Relaxed structures: Ga3AlO6

In Ga3AlO6, every Ga atom was replaced by Sc, In or Bi. Each began in the structure of Ga3AlO6, and the atoms and the lattice relaxed within its symmetry.

Sc3AlO6 (Cm), held on the lattice of Ga3AlO6, relaxed in PBEsol (VASP):
{"group": "Cm", "cell": {"a": 12.148, "b": 3.006, "c": 5.775, "beta": 103.97}, "sites": [["Al", "2a", 0.3207, 0, 0.7202], ["O", "2a", 0.0126, 0.5, 0.3602], ["O", "2a", 0.1329, 0, 0.0529], ["O", "2a", 0.182, 0, 0.534], ["O", "2a", 0.3094, 0.5, 0.9325], ["O", "2a", 0.3559, 0.5, 0.5108], ["O", "2a", 0.4746, 0, 0.8428], ["Sc", "2a", 0.0387, 0, 0.6546], ["Sc", "2a", 0.203, 0.5, 0.2714], ["Sc", "2a", 0.4701, 0.5, 0.1205]]}
